Computed properties of MgAg2SiS4 (I-42m)

The starting structure is a calculated one, made by putting other elements into a structure from the Materials Project or the Crystallography Open Database and relaxing it with the learned potential PET-OMat.

r2SCAN: meta-GGA DFT (our DFT code), gave the structure
HSE06: hybrid DFT (VASP), relaxed for itself
PBEsol: plane-wave DFT (VASP), relaxed for itself

Computing times, on virtual CPUs of a shared AMD EPYC server
Method | k-points | One run
r2SCAN (our DFT code) | 6×6×6 | 51 s on 1 CPU
PBEsol (VASP) | 6×6×6 | not given
r2SCAN+D3(BJ) (our DFT code) | 6×6×6 | 28 s on 1 CPU
SCAN+rVV10 (VASP) | 6×6×6 | not given
RS-DDH+SOC (our DFT code) | 4×4×4 | 3.6 min on 4 CPUs
HSE06 (VASP) | 3×3×3 | not given
One run is the wall time to compute the 8-atom cell from scratch, at fixed geometry with those k-points, plus any analysis of its bands, orbitals and charges, which differs between methods. One run of RS-DDH+SOC (our DFT code) leaves out the run for its permittivity. Semilocal runs correct the energies, forces and stresses of HSE06 (VASP) for a coarse k-mesh, and a single run's time leaves them out.

The formation energy's elemental references include the S8 molecule. The HSE06 k-mesh is coarse, which can put its gap about 0.05 eV off.

data_MgAg2SiS4
_symmetry_space_group_name_H-M 'I-42m'
_symmetry_Int_Tables_number 121
_cell_length_a 5.468
_cell_length_b 5.468
_cell_length_c 11.607
_cell_angle_alpha 90
_cell_angle_beta 90
_cell_angle_gamma 90
loop_
_atom_site_label
_atom_site_fract_x
_atom_site_fract_y
_atom_site_fract_z
Mg1 0 0 0
Si1 0 0 0.5
S1 0.2763 0.2763 0.1084
Ag1 0 0.5 0.25

Mg has 4 S at 2.48 Å; Si has 4 S at 2.14 Å; Ag has 4 S at 2.55 Å.

At 0 K, r2SCAN finds no imaginary vibration at the zone centre.

Band gap (eV): r2SCAN gives 1.98, HSE06 gives 2.66, PBEsol gives 1.47
Formation energy (eV/atom): r2SCAN gives −0.783, HSE06 gives −0.744, PBEsol gives −0.651
Volume per atom (Å³): r2SCAN gives 21.69, HSE06 gives 21.79, PBEsol gives 21.09
Mean static permittivity: r2SCAN gives 7.7, PBEsol gives 8.4
Bulk modulus (GPa): HSE06 gives 61, PBEsol gives 68
Harmonic-mean electron mass (m_e): r2SCAN gives 0.253, HSE06 gives 0.254, PBEsol gives 0.218

In r2SCAN the valence edge is mainly S p and Ag d; the conduction edge is mainly Ag s and S s.